Relaxed structures: Na3TaS4

In Na3TaS4, one Na atom in 15 (site 1 of 2) was replaced by Mg, Ca or Cd. All runs used one cell of 40 atoms, in which the atoms and the lattice relaxed.

Na3TaS4 (I-42m), relaxed in r2SCAN (our DFT code):
{"group": "I-42m", "cell": {"a": 6.175, "c": 11.792}, "sites": [["Na", "2a", 0, 0, 0], ["Na", "4d", 0, 0.5, 0.25], ["S", "8i", 0.214, 0.214, 0.6105], ["Ta", "2b", 0, 0, 0.5]]}

Mg substituting for Na (site 1 of 2) in Na3TaS4 (I-42m), 1 in 15, spin-polarized, relaxed in r2SCAN (our DFT code):
{"group": "I-4", "cell": {"a": 13.541, "c": 12.033}, "sites": [["Mg", "2a", 0, 0, 0], ["Na", "2c", 0, 0.5, 0.25], ["Na", "2d", 0, 0.5, 0.75], ["Na", "8g", 0.0894, 0.6951, 0.4951], ["Na", "8g", 0.1004, 0.1931, 0.2504], ["Na", "8g", 0.1058, 0.202, 0.7512], ["S", "8g", 0.0285, 0.3422, 0.8917], ["S", "8g", 0.0372, 0.8675, 0.6087], ["S", "8g", 0.0509, 0.8483, 0.1022], ["S", "8g", 0.0848, 0.3586, 0.3814], ["S", "8g", 0.2322, 0.7484, 0.8946], ["Ta", "2b", 0, 0, 0.5], ["Ta", "8g", 0.0988, 0.7096, 0.0007]]}

Mg substituting for Na (site 1 of 2) in Na3TaS4 (I-42m), 1 in 15, spin-polarized, relaxed in PBEsol (our DFT code):
{"group": "I-4", "cell": {"a": 13.514, "c": 11.982}, "sites": [["Mg", "2a", 0, 0, 0], ["Na", "2c", 0, 0.5, 0.25], ["Na", "2d", 0, 0.5, 0.75], ["Na", "8g", 0.0884, 0.6946, 0.4952], ["Na", "8g", 0.1009, 0.1918, 0.2505], ["Na", "8g", 0.1064, 0.2025, 0.7514], ["S", "8g", 0.028, 0.3424, 0.8921], ["S", "8g", 0.0362, 0.8669, 0.6085], ["S", "8g", 0.0509, 0.8482, 0.1024], ["S", "8g", 0.0854, 0.3582, 0.3807], ["S", "8g", 0.2328, 0.7489, 0.8957], ["Ta", "2b", 0, 0, 0.5], ["Ta", "8g", 0.0991, 0.7099, 0.0012]]}

Mg substituting for Na (site 1 of 2) in Na3TaS4 (I-42m), 1 in 15, spin-polarized, relaxed in HSE06 (VASP):
{"group": "I-4", "cell": {"a": 13.574, "c": 12.049}, "sites": [["Mg", "2a", 0, 0, 0], ["Na", "2c", 0, 0.5, 0.25], ["Na", "2d", 0, 0.5, 0.75], ["Na", "8g", 0.0894, 0.6953, 0.4951], ["Na", "8g", 0.1004, 0.1934, 0.25], ["Na", "8g", 0.1053, 0.2016, 0.7516], ["S", "8g", 0.0279, 0.3421, 0.8923], ["S", "8g", 0.0374, 0.8684, 0.6083], ["S", "8g", 0.051, 0.8478, 0.1012], ["S", "8g", 0.0856, 0.3589, 0.3818], ["S", "8g", 0.2315, 0.7477, 0.8947], ["Ta", "2b", 0, 0, 0.5], ["Ta", "8g", 0.0988, 0.7096, 0.0005]]}

Ca substituting for Na (site 1 of 2) in Na3TaS4 (I-42m), 1 in 15, spin-polarized, relaxed in r2SCAN (our DFT code):
{"group": "I-4", "cell": {"a": 13.762, "c": 11.852}, "sites": [["Ca", "2a", 0, 0, 0], ["Na", "2c", 0, 0.5, 0.25], ["Na", "2d", 0, 0.5, 0.75], ["Na", "8g", 0.0976, 0.6963, 0.5025], ["Na", "8g", 0.101, 0.2006, 0.2573], ["Na", "8g", 0.1048, 0.2016, 0.7435], ["S", "8g", 0.0275, 0.339, 0.8859], ["S", "8g", 0.0408, 0.87, 0.6096], ["S", "8g", 0.0538, 0.8343, 0.1134], ["S", "8g", 0.0745, 0.3602, 0.3915], ["S", "8g", 0.229, 0.7497, 0.8933], ["Ta", "2b", 0, 0, 0.5], ["Ta", "8g", 0.0987, 0.7044, 0.9994]]}

Ca substituting for Na (site 1 of 2) in Na3TaS4 (I-42m), 1 in 15, spin-polarized, relaxed in PBEsol (our DFT code):
{"group": "I-4", "cell": {"a": 13.701, "c": 11.853}, "sites": [["Ca", "2a", 0, 0, 0], ["Na", "2c", 0, 0.5, 0.25], ["Na", "2d", 0, 0.5, 0.75], ["Na", "8g", 0.0969, 0.6963, 0.5015], ["Na", "8g", 0.1011, 0.1995, 0.2572], ["Na", "8g", 0.1049, 0.2019, 0.744], ["S", "8g", 0.0278, 0.3393, 0.8868], ["S", "8g", 0.0402, 0.8694, 0.6092], ["S", "8g", 0.0535, 0.8354, 0.1128], ["S", "8g", 0.0755, 0.36, 0.3907], ["S", "8g", 0.229, 0.7499, 0.8936], ["Ta", "2b", 0, 0, 0.5], ["Ta", "8g", 0.0986, 0.7051, 0.9998]]}

Ca substituting for Na (site 1 of 2) in Na3TaS4 (I-42m), 1 in 15, spin-polarized, relaxed in HSE06 (VASP):
{"group": "I-4", "cell": {"a": 13.794, "c": 11.878}, "sites": [["Ca", "2a", 0, 0, 0], ["Na", "2c", 0, 0.5, 0.25], ["Na", "2d", 0, 0.5, 0.75], ["Na", "8g", 0.0975, 0.696, 0.5028], ["Na", "8g", 0.1008, 0.2009, 0.2572], ["Na", "8g", 0.1048, 0.2016, 0.7434], ["S", "8g", 0.0267, 0.3386, 0.8862], ["S", "8g", 0.0408, 0.8709, 0.6091], ["S", "8g", 0.054, 0.8339, 0.1128], ["S", "8g", 0.0753, 0.3605, 0.3922], ["S", "8g", 0.2285, 0.7495, 0.8938], ["Ta", "2b", 0, 0, 0.5], ["Ta", "8g", 0.0988, 0.7046, 0.9993]]}

Cd substituting for Na (site 1 of 2) in Na3TaS4 (I-42m), 1 in 15, spin-polarized, relaxed in r2SCAN (our DFT code):
{"group": "I-4", "cell": {"a": 13.712, "c": 11.864}, "sites": [["Cd", "2a", 0, 0, 0], ["Na", "2c", 0, 0.5, 0.25], ["Na", "2d", 0, 0.5, 0.75], ["Na", "8g", 0.0948, 0.6989, 0.4959], ["Na", "8g", 0.1007, 0.195, 0.2492], ["Na", "8g", 0.102, 0.2023, 0.7522], ["S", "8g", 0.029, 0.3439, 0.8927], ["S", "8g", 0.0392, 0.8696, 0.6099], ["S", "8g", 0.0547, 0.8376, 0.1057], ["S", "8g", 0.0777, 0.3566, 0.3839], ["S", "8g", 0.2299, 0.7445, 0.8915], ["Ta", "2b", 0, 0, 0.5], ["Ta", "8g", 0.0998, 0.7034, 0.0008]]}

Cd substituting for Na (site 1 of 2) in Na3TaS4 (I-42m), 1 in 15, spin-polarized, relaxed in PBEsol (our DFT code):
{"group": "I-4", "cell": {"a": 13.637, "c": 11.873}, "sites": [["Cd", "2a", 0, 0, 0], ["Na", "2c", 0, 0.5, 0.25], ["Na", "2d", 0, 0.5, 0.75], ["Na", "8g", 0.0931, 0.6975, 0.4965], ["Na", "8g", 0.1009, 0.1939, 0.2492], ["Na", "8g", 0.1031, 0.2021, 0.7521], ["S", "8g", 0.0283, 0.3436, 0.8922], ["S", "8g", 0.0384, 0.8688, 0.6094], ["S", "8g", 0.0538, 0.8396, 0.1047], ["S", "8g", 0.0793, 0.3567, 0.3832], ["S", "8g", 0.2313, 0.7455, 0.8931], ["Ta", "2b", 0, 0, 0.5], ["Ta", "8g", 0.1, 0.7047, 0.0009]]}

Cd substituting for Na (site 1 of 2) in Na3TaS4 (I-42m), 1 in 15, spin-polarized, relaxed in HSE06 (VASP):
{"group": "I-4", "cell": {"a": 13.775, "c": 11.864}, "sites": [["Cd", "2a", 0, 0, 0], ["Na", "2c", 0, 0.5, 0.25], ["Na", "2d", 0, 0.5, 0.75], ["Na", "8g", 0.096, 0.6997, 0.496], ["Na", "8g", 0.1006, 0.2018, 0.7525], ["Na", "8g", 0.1007, 0.1958, 0.2486], ["S", "8g", 0.0284, 0.3441, 0.8933], ["S", "8g", 0.0399, 0.8709, 0.6096], ["S", "8g", 0.0557, 0.8349, 0.1055], ["S", "8g", 0.0771, 0.3566, 0.3851], ["S", "8g", 0.2287, 0.7429, 0.891], ["Ta", "2b", 0, 0, 0.5], ["Ta", "8g", 0.1, 0.7021, 0.0006]]}
